Relaxed structures: BaMg2PtAu

In BaMg2PtAu, every Mg atom was replaced by Al, Zn or Ag. Each began in the structure of BaMg2PtAu, and the atoms and the lattice relaxed within its symmetry.

BaMg2PtAu (I4mm), relaxed in rVV10 (VASP):
{"group": "I4mm", "cell": {"a": 4.454, "c": 12.457}, "sites": [["Au", "2a", 0, 0, 0.6197], ["Ba", "2a", 0, 0, 0.0002], ["Mg", "4b", 0, 0.5, 0.2589], ["Pt", "2a", 0, 0, 0.3827]]}

BaMg2PtAu (I4mm), relaxed in r2SCAN+SOC (our DFT code):
{"group": "I4mm", "cell": {"a": 4.412, "c": 12.204}, "sites": [["Au", "2a", 0, 0, 0.6175], ["Ba", "2a", 0, 0, 0.0003], ["Mg", "4b", 0, 0.5, 0.2586], ["Pt", "2a", 0, 0, 0.3855]]}

BaMg2PtAu (I4mm), relaxed in rMS-RPBEl (VASP):
{"group": "I4mm", "cell": {"a": 4.461, "c": 12.233}, "sites": [["Au", "2a", 0, 0, 0.6162], ["Ba", "2a", 0, 0, 0.9999], ["Mg", "4b", 0, 0.5, 0.2588], ["Pt", "2a", 0, 0, 0.3867]]}

BaMg2PtAu (I4mm), relaxed in HSE06 (our DFT code):
{"group": "I4mm", "cell": {"a": 4.427, "c": 12.327}, "sites": [["Au", "2a", 0, 0, 0.6168], ["Ba", "2a", 0, 0, 0], ["Mg", "4b", 0, 0.5, 0.2595], ["Pt", "2a", 0, 0, 0.3846]]}

BaMg2PtAu (I4mm), relaxed in optB88-vdW (SIESTA):
{"group": "I4mm", "cell": {"a": 4.461, "c": 12.245}, "sites": [["Au", "2a", 0, 0, 0.6183], ["Ba", "2a", 0, 0, 0.001], ["Mg", "4b", 0, 0.5, 0.2592], ["Pt", "2a", 0, 0, 0.3829]]}

BaAl2PtAu (I4mm), relaxed in PBEsol (our DFT code):
{"group": "I4mm", "cell": {"a": 4.344, "c": 11.435}, "sites": [["Al", "4b", 0, 0.5, 0.2589], ["Au", "2a", 0, 0, 0.6293], ["Ba", "2a", 0, 0, 0.0041], ["Pt", "2a", 0, 0, 0.3693]]}

BaAl2PtAu (I4mm), relaxed in rVV10 (VASP):
{"group": "I4mm", "cell": {"a": 4.42, "c": 11.896}, "sites": [["Al", "4b", 0, 0.5, 0.2592], ["Au", "2a", 0, 0, 0.6331], ["Ba", "2a", 0, 0, 0.0044], ["Pt", "2a", 0, 0, 0.3644]]}

BaAl2PtAu (I4mm), relaxed in r2SCAN+SOC (our DFT code):
{"group": "I4mm", "cell": {"a": 4.359, "c": 11.757}, "sites": [["Al", "4b", 0, 0.5, 0.2587], ["Au", "2a", 0, 0, 0.6357], ["Ba", "2a", 0, 0, 0.0043], ["Pt", "2a", 0, 0, 0.363]]}

BaAl2PtAu (I4mm), relaxed in rMS-RPBEl (VASP):
{"group": "I4mm", "cell": {"a": 4.379, "c": 11.701}, "sites": [["Al", "4b", 0, 0.5, 0.2588], ["Au", "2a", 0, 0, 0.6331], ["Ba", "2a", 0, 0, 0.0038], ["Pt", "2a", 0, 0, 0.3657]]}

BaAl2PtAu (I4mm), relaxed in HSE06 (our DFT code):
{"group": "I4mm", "cell": {"a": 4.36, "c": 11.888}, "sites": [["Al", "4b", 0, 0.5, 0.2597], ["Au", "2a", 0, 0, 0.6344], ["Ba", "2a", 0, 0, 0.0046], ["Pt", "2a", 0, 0, 0.3621]]}

BaAl2PtAu (I4mm), relaxed in optB88-vdW (SIESTA):
{"group": "I4mm", "cell": {"a": 4.42, "c": 11.72}, "sites": [["Al", "4b", 0, 0.5, 0.2597], ["Au", "2a", 0, 0, 0.6304], ["Ba", "2a", 0, 0, 0.0039], ["Pt", "2a", 0, 0, 0.3666]]}

BaZn2PtAu (I4mm), relaxed in PBEsol (our DFT code):
{"group": "I4mm", "cell": {"a": 4.348, "c": 11.195}, "sites": [["Au", "2a", 0, 0, 0.6242], ["Ba", "2a", 0, 0, 0.0008], ["Pt", "2a", 0, 0, 0.3779], ["Zn", "4b", 0, 0.5, 0.2587]]}

BaZn2PtAu (I4mm), relaxed in rVV10 (VASP):
{"group": "I4mm", "cell": {"a": 4.48, "c": 11.504}, "sites": [["Au", "2a", 0, 0, 0.6232], ["Ba", "2a", 0, 0, 0.002], ["Pt", "2a", 0, 0, 0.3755], ["Zn", "4b", 0, 0.5, 0.2598]]}

BaZn2PtAu (I4mm), relaxed in r2SCAN+SOC (our DFT code):
{"group": "I4mm", "cell": {"a": 4.43, "c": 11.079}, "sites": [["Au", "2a", 0, 0, 0.6254], ["Ba", "2a", 0, 0, 0.0023], ["Pt", "2a", 0, 0, 0.3741], ["Zn", "4b", 0, 0.5, 0.2593]]}

BaZn2PtAu (I4mm), relaxed in rMS-RPBEl (VASP):
{"group": "I4mm", "cell": {"a": 4.431, "c": 11.187}, "sites": [["Au", "2a", 0, 0, 0.6244], ["Ba", "2a", 0, 0, 0.0017], ["Pt", "2a", 0, 0, 0.3759], ["Zn", "4b", 0, 0.5, 0.2592]]}

BaZn2PtAu (I4mm), relaxed in HSE06 (our DFT code):
{"group": "I4mm", "cell": {"a": 4.516, "c": 11.006}, "sites": [["Au", "2a", 0, 0, 0.624], ["Ba", "2a", 0, 0, 0.0037], ["Pt", "2a", 0, 0, 0.3707], ["Zn", "4b", 0, 0.5, 0.261]]}

BaZn2PtAu (I4mm), relaxed in optB88-vdW (SIESTA):
{"group": "I4mm", "cell": {"a": 4.445, "c": 11.331}, "sites": [["Au", "2a", 0, 0, 0.6231], ["Ba", "2a", 0, 0, 0.0022], ["Pt", "2a", 0, 0, 0.3746], ["Zn", "4b", 0, 0.5, 0.2602]]}

BaAg2PtAu (I4mm), relaxed in PBEsol (our DFT code):
{"group": "I4mm", "cell": {"a": 4.25, "c": 12.347}, "sites": [["Ag", "4b", 0, 0.5, 0.2579], ["Au", "2a", 0, 0, 0.6125], ["Ba", "2a", 0, 0, 0.9916], ["Pt", "2a", 0, 0, 0.4005]]}

BaAg2PtAu (I4mm), relaxed in rVV10 (VASP):
{"group": "I4mm", "cell": {"a": 4.363, "c": 12.746}, "sites": [["Ag", "4b", 0, 0.5, 0.2579], ["Au", "2a", 0, 0, 0.6117], ["Ba", "2a", 0, 0, 0.9921], ["Pt", "2a", 0, 0, 0.4008]]}

BaAg2PtAu (I4mm), relaxed in r2SCAN+SOC (our DFT code):
{"group": "I4mm", "cell": {"a": 4.333, "c": 12.318}, "sites": [["Ag", "4b", 0, 0.5, 0.2576], ["Au", "2a", 0, 0, 0.6126], ["Ba", "2a", 0, 0, 0.9932], ["Pt", "2a", 0, 0, 0.3994]]}

BaAg2PtAu (I4mm), relaxed in rMS-RPBEl (VASP):
{"group": "I4mm", "cell": {"a": 4.35, "c": 12.285}, "sites": [["Ag", "4b", 0, 0.5, 0.2582], ["Au", "2a", 0, 0, 0.6124], ["Ba", "2a", 0, 0, 0.9922], ["Pt", "2a", 0, 0, 0.3994]]}

BaAg2PtAu (I4mm), relaxed in HSE06 (our DFT code):
{"group": "I4mm", "cell": {"a": 4.315, "c": 12.663}, "sites": [["Ag", "4b", 0, 0.5, 0.2584], ["Au", "2a", 0, 0, 0.6116], ["Ba", "2a", 0, 0, 0.9898], ["Pt", "2a", 0, 0, 0.4021]]}

BaAg2PtAu (I4mm), relaxed in optB88-vdW (SIESTA):
{"group": "I4mm", "cell": {"a": 4.379, "c": 12.483}, "sites": [["Ag", "4b", 0, 0.5, 0.2586], ["Au", "2a", 0, 0, 0.611], ["Ba", "2a", 0, 0, 0.9934], ["Pt", "2a", 0, 0, 0.3988]]}

BaAg2PtAu (I4mm), held on the lattice of BaMg2PtAu, relaxed in r2SCAN (our DFT code):
{"group": "I4mm", "cell": {"a": 4.41, "c": 12.288}, "sites": [["Ag", "4b", 0, 0.5, 0.258], ["Au", "2a", 0, 0, 0.6134], ["Ba", "2a", 0, 0, 0.9923], ["Pt", "2a", 0, 0, 0.3986]]}

BaAg2PtAu (I4mm), held on the lattice of BaMg2PtAu, relaxed in PBEsol (our DFT code):
{"group": "I4mm", "cell": {"a": 4.371, "c": 12.181}, "sites": [["Ag", "4b", 0, 0.5, 0.2582], ["Au", "2a", 0, 0, 0.6137], ["Ba", "2a", 0, 0, 0.9916], ["Pt", "2a", 0, 0, 0.3986]]}

BaAg2PtAu (I4mm), held on the lattice of BaMg2PtAu, relaxed in rVV10 (VASP):
{"group": "I4mm", "cell": {"a": 4.454, "c": 12.455}, "sites": [["Ag", "4b", 0, 0.5, 0.2579], ["Au", "2a", 0, 0, 0.613], ["Ba", "2a", 0, 0, 0.9928], ["Pt", "2a", 0, 0, 0.3988]]}

BaAg2PtAu (I4mm), held on the lattice of BaMg2PtAu, relaxed in r2SCAN+SOC (our DFT code):
{"group": "I4mm", "cell": {"a": 4.412, "c": 12.203}, "sites": [["Ag", "4b", 0, 0.5, 0.2578], ["Au", "2a", 0, 0, 0.6134], ["Ba", "2a", 0, 0, 0.9933], ["Pt", "2a", 0, 0, 0.3981]]}

BaAg2PtAu (I4mm), held on the lattice of BaMg2PtAu, relaxed in rMS-RPBEl (VASP):
{"group": "I4mm", "cell": {"a": 4.461, "c": 12.237}, "sites": [["Ag", "4b", 0, 0.5, 0.2587], ["Au", "2a", 0, 0, 0.6129], ["Ba", "2a", 0, 0, 0.992], ["Pt", "2a", 0, 0, 0.3981]]}

BaAg2PtAu (I4mm), held on the lattice of BaMg2PtAu, relaxed in HSE06 (our DFT code):
{"group": "I4mm", "cell": {"a": 4.427, "c": 12.329}, "sites": [["Ag", "4b", 0, 0.5, 0.2584], ["Au", "2a", 0, 0, 0.6132], ["Ba", "2a", 0, 0, 0.9908], ["Pt", "2a", 0, 0, 0.3996]]}

BaAg2PtAu (I4mm), held on the lattice of BaMg2PtAu, relaxed in optB88-vdW (SIESTA):
{"group": "I4mm", "cell": {"a": 4.461, "c": 12.244}, "sites": [["Ag", "4b", 0, 0.5, 0.2586], ["Au", "2a", 0, 0, 0.6122], ["Ba", "2a", 0, 0, 0.994], ["Pt", "2a", 0, 0, 0.397]]}
